Hf4Zr3IrSi8 (Pm)

Hf4Zr3IrSi8 was built from Hf4Ti3IrSi8 (Pm; itself made from TiSi by substitution) by replacing Ti by Zr.

r2SCAN: meta-GGA DFT (our DFT code), gave the structure
PET-OMat-S: machine-learned potential, relaxed for itself

Computing times, on virtual CPUs of a shared Intel Xeon (Granite Rapids) server
Method | k-points | One run
r2SCAN (our DFT code) | 5×9×3 | 2.6 min on 4 CPUs
r2SCAN (VASP) | 5×9×3 | not given
r2SCAN+SOC (our DFT code) | 5×9×3 | 15 min on 4 CPUs
PET-OMat-S | n/a | under 1 s on 1 CPU
One run is the wall time to compute the 16-atom cell from scratch, at fixed geometry with those k-points, plus any analysis of its bands, orbitals and charges, which differs between methods.

The density of states is a broadened average over interpolated bands, and can be 20% or more from the value at the Fermi level itself.

The crystal is monoclinic, Pm (No. 6), with a = 6.781 Å, b = 3.810 Å, c = 10.372 Å, β = 90.8°. Its sites are Si 1a (0.453, 0, 0.5666), 1b (0.551, 1/2, 0.9428), 1b (0.047, 1/2, 0.8192), 1a (0.961, 0, 0.6799), 1a (0.478, 0, 0.0828), 1b (0.539, 1/2, 0.4212), 1b (0.034, 1/2, 0.3135), 1a (0.935, 0, 0.1812); Zr 1a (0.332, 0, 0.8219), 1b (0.673, 1/2, 0.6874), 1a (0.818, 0, 0.4334); Hf 1b (0.172, 1/2, 0.5571), 1a (0.830, 0, 0.9348), 1a (0.312, 0, 0.3116), 1b (0.174, 1/2, 0.0635); Ir 1b (0.691, 1/2, 0.1832).

At 0 K, PET-OMat-S finds a vibration that is very soft or unstable.

Method | Formation energy (eV/atom) | Volume per atom (Å³) | Bulk modulus (GPa) | Density of states within 0.4 eV of E_F (states/eV per atom)
r2SCAN | −0.780 | 16.75 | n/a | 0.38
PET-OMat-S | −0.756 | 16.94 | 149 | n/a

It has no band gap in r2SCAN, and the states at the Fermi level are mainly Hf d and Zr d.